Relaxed structures: Ge3Si5

One point defect at a time was put into Ge3Si5: Si vacancy (site 4 of 5); Ge vacancy (site 1 of 3); Ge interstitial. The perfect cell has 32 atoms. Its lattice was held, and the atoms relaxed.

Ge3Si5 (P3m1), relaxed in PBE (GPAW):
{"group": "P3m1", "cell": {"a": 3.927, "c": 12.974}, "sites": [["Ge", "1a", 0, 0, 0.2831], ["Ge", "1c", "2/3", "1/3", 0.2139], ["Ge", "1c", "2/3", "1/3", 0.5344], ["Si", "1a", 0, 0, 0.4706], ["Si", "1a", 0, 0, 0.7823], ["Si", "1a", 0, 0, 0.9667], ["Si", "1c", "2/3", "1/3", 0.026], ["Si", "1c", "2/3", "1/3", 0.723]]}

Ge3Si5 (P3m1), relaxed in LDA (CP2K):
{"group": "P3m1", "cell": {"a": 3.843, "c": 12.707}, "sites": [["Ge", "1a", 0, 0, 0.7172], ["Ge", "1c", "2/3", "1/3", 0.4664], ["Ge", "1c", "2/3", "1/3", 0.7848], ["Si", "1a", 0, 0, 0.0328], ["Si", "1a", 0, 0, 0.2179], ["Si", "1a", 0, 0, 0.53], ["Si", "1c", "2/3", "1/3", 0.2783], ["Si", "1c", "2/3", "1/3", 0.9724]]}

A neutral Si vacancy (site 4 of 5) in Ge3Si5 (P3m1), 32-atom cell, relaxed in PBE (GPAW):
{"group": "P3m1", "cell": {"a": 7.854, "c": 12.974}, "sites": [["Ge", "1a", 0, 0, 0.2034], ["Ge", "1a", 0, 0, 0.5709], ["Ge", "1c", "2/3", "1/3", 0.2832], ["Ge", "3d", 0.0013, 0.5006, 0.2176], ["Ge", "3d", 0.006, 0.503, 0.5221], ["Ge", "3d", 0.1635, 0.327, 0.2833], ["Si", "1a", 0, 0, 0.0125], ["Si", "1c", "2/3", "1/3", 0.4691], ["Si", "1c", "2/3", "1/3", 0.7854], ["Si", "1c", "2/3", "1/3", 0.9692], ["Si", "3d", 0.1543, 0.3087, 0.4717], ["Si", "3d", 0.1713, 0.3426, 0.9677], ["Si", "3d", 0.2176, 0.4351, 0.7923], ["Si", "3d", 0.5007, 0.0015, 0.0308], ["Si", "3d", 0.5072, 0.0144, 0.7089]]}

A neutral Ge vacancy (site 1 of 3) in Ge3Si5 (P3m1), 32-atom cell, spin-polarized, relaxed in PBE (GPAW):
{"group": "P3m1", "cell": {"a": 7.854, "c": 12.974}, "sites": [["Ge", "1b", "1/3", "2/3", 0.2144], ["Ge", "1b", "1/3", "2/3", 0.535], ["Ge", "3d", 0.308, 0.154, 0.2206], ["Ge", "3d", 0.3289, 0.1645, 0.5298], ["Ge", "3d", 0.5008, 0.0015, 0.2826], ["Si", "1a", 0, 0, 0.4569], ["Si", "1a", 0, 0, 0.7819], ["Si", "1a", 0, 0, 0.9667], ["Si", "1b", "1/3", "2/3", 0.0254], ["Si", "1b", "1/3", "2/3", 0.7238], ["Si", "3d", 0.0012, 0.5006, 0.4701], ["Si", "3d", 0.3316, 0.1658, 0.7215], ["Si", "3d", 0.3321, 0.1661, 0.0296], ["Si", "3d", 0.5002, 0.0004, 0.7818], ["Si", "3d", 0.5007, 0.0014, 0.9682]]}

A neutral Ge interstitial in Ge3Si5 (P3m1), 32-atom cell, relaxed in PBE (GPAW):
33
Lattice="7.8538 0 0 -3.9269 6.8016 0 0 0 12.974" pbc="T T T"
Si 1.981 1.181 0.285
Si 5.861 1.221 0.331
Si 0.027 4.619 0.261
Si 3.939 4.515 0.366
Ge 1.985 1.168 2.726
Ge 0.031 4.6 2.707
Ge 5.917 1.184 2.758
Ge 3.953 4.515 2.782
Ge 0.028 0.005 3.615
Ge 3.953 0.045 3.648
Ge -1.902 3.446 3.669
Ge 1.959 3.429 3.654
Si 0.039 0.049 6.038
Si 3.963 0.027 6.071
Si -1.921 3.449 6.095
Si 1.985 3.445 6.081
Ge 1.998 1.169 6.875
Ge 5.937 1.167 6.874
Ge 0.036 4.578 6.936
Ge 3.955 4.596 6.887
Si 2.017 1.226 9.283
Si 6.045 1.229 9.287
Si 3.952 4.433 9.321
Si 0.064 4.686 9.373
Si 4.039 0.222 10.016
Si -1.85 3.45 10.136
Si 1.949 3.431 10.14
Si 2.727 6.184 10.597
Ge -2.51 6.158 10.689
Si 3.949 0.073 12.424
Si 1.974 3.449 12.509
Si -1.93 3.469 12.508
Si 3.876 6.786 12.663

A neutral Ge interstitial in Ge3Si5 (P3m1), 32-atom cell, relaxed in LDA (CP2K):
33
Lattice="7.687 0 0 -3.8435 6.6571 0 0 0 12.7071" pbc="T T T"
Si 1.946 1.157 0.308
Si 5.739 1.195 0.348
Si 0.028 4.524 0.273
Si 3.86 4.42 0.379
Ge 1.943 1.146 2.693
Ge 5.796 1.157 2.721
Ge 3.871 4.415 2.741
Ge 0.03 4.508 2.666
Ge -3.814 6.656 3.534
Ge 3.87 0.046 3.569
Ge -1.858 3.371 3.589
Ge 1.916 3.36 3.576
Si 0.037 0.048 5.902
Si 3.878 0.017 5.941
Si -1.883 3.375 5.964
Si 1.946 3.372 5.951
Ge 1.955 1.142 6.717
Ge 5.808 1.14 6.717
Ge 3.871 4.502 6.738
Ge 0.035 4.473 6.788
Si 1.931 1.197 9.069
Si 5.953 1.198 9.071
Si 3.872 4.326 9.114
Si 0.06 4.605 9.169
Si 3.948 0.251 9.795
Si -1.8 3.367 9.926
Si 1.896 3.356 9.931
Si 2.651 6.037 10.384
Ge -2.468 6.026 10.456
Si 3.868 0.074 12.168
Si -1.887 3.393 12.258
Si 1.935 3.374 12.262
Si 3.803 6.648 12.407
